Computed properties of TaNb2P3 (Immm)

TaNb2P3 was modelled from TaNb2N3 (Immm; itself made from NbN by substitution) by replacing N by P.

Structure relaxed by PBEsol in the program Quantum ESPRESSO. Relaxed separately: the machine-learned potential MACE-MPA-0 and PBE (VASP).

Computing times, on virtual CPUs of a shared server
Method | k-points | One run
PBEsol (Quantum ESPRESSO) | 10×10×10 | 2.7 min on 8 CPUs
PBE (VASP) | 10×10×10 | not given
SCAN (VASP) | 10×10×10 | not given
MACE-MPA-0 | n/a | under 1 s on 1 CPU
One run is the wall time to compute the 6-atom cell from scratch, at fixed geometry with those k-points, plus any analysis of its bands, orbitals and charges, which differs between methods.

A machine-learned potential finds that this structure, once disturbed, distorts and gains at least 191 meV per atom. The density of states is a broadened average over interpolated bands, and can be 20% or more from the value at the Fermi level itself. The formation energy's elemental references include orthorhombic P.

data_TaNb2P3
_symmetry_space_group_name_H-M 'Immm'
_symmetry_Int_Tables_number 71
_cell_length_a 3.553
_cell_length_b 5.012
_cell_length_c 10.679
_cell_angle_alpha 90
_cell_angle_beta 90
_cell_angle_gamma 90
loop_
_atom_site_label
_atom_site_fract_x
_atom_site_fract_y
_atom_site_fract_z
P1 0 0 0.3374
P2 0 0 0
Nb1 0.5 0 0.176
Ta1 0 0.5 0

Property | PBEsol | MACE-MPA-0 | PBE
Formation energy (eV/atom) | −0.641 | −0.554 | −0.558
Volume per atom (Å³) | 15.84 | 15.12 | 16.46
Density of states at E_F (states/eV per atom) | 0.64 | n/a | 0.67

It has no band gap in PBEsol, and the states at the Fermi level are mainly Nb d and Ta d.

At 0 K, MACE-MPA-0 finds it unstable, with imaginary vibration at the zone centre (down to 82i cm⁻¹).